Computed properties of AgGaSSe (Pc)

This crystal was modelled from CuGaSSe (I212121; itself made from CuGaSe2 by substitution) by replacing Cu by Ag, then rearranging the S and Se atoms into a pattern of space group P1.

We optimised the atoms and lattice with plane-wave PBE in GPAW, keeping the symmetry. We then ran the hybrid HSE06 (VASP) on the result. For comparison we relaxed it with the machine-learned potential PET-OMAD-S.

Computing times, on virtual CPUs of a shared server
Method | k-points | One run
PBE (GPAW) | 4×4×3 | 2.9 min on 4 CPUs
r2SCAN (VASP) | 4×4×3 | not given
HSE06 (VASP) | 2×2×2 | not given
PET-OMAD-S | n/a | under 1 s on 1 CPU
One run is the wall time to compute the 16-atom cell from scratch, at fixed geometry with those k-points, plus any analysis of its bands, orbitals and charges, which differs between methods.

The formation energy's elemental references include the S8 molecule.

Property | Method and value
Band gap (eV) | PBE gives 0.44, HSE06 gives 1.50
Formation energy (eV/atom) | PBE gives −0.478, PET-OMAD-S gives −0.459
Volume per atom (Å³) | PBE gives 24.01, PET-OMAD-S gives 22.56
Bulk modulus (GPa) | PET-OMAD-S gives 60
Harmonic-mean electron mass (m_e) | PBE gives 0.084
Harmonic-mean hole mass (m_e) | PBE gives 0.21

In PBE the gap is direct in this ordered cell; the valence edge is mainly Se p and Ag d; the conduction edge is mainly Ga s, S s and Ag s.

At 0 K, PET-OMAD-S finds no imaginary vibration in a supercell of 64 atoms. In PBE another ordering, of space group P1, lies 5 meV/atom lower.

Monoclinic, Pc (No. 7), with a = 6.902 Å, b = 8.361 Å, c = 6.901 Å, β = 105.3°
S 2a (0.606, 0.144, 0.603), 2a (0.650, 0.393, 0.148)
Se 2a (0.113, 0.634, 0.115), 2a (0.130, 0.111, 0.134)
Ag 2a (0.725, 0.125, 0.988), 2a (0.276, 0.370, 0.010)
Ga 2a (0.254, 0.127, 0.499), 2a (0.746, 0.624, 0.002)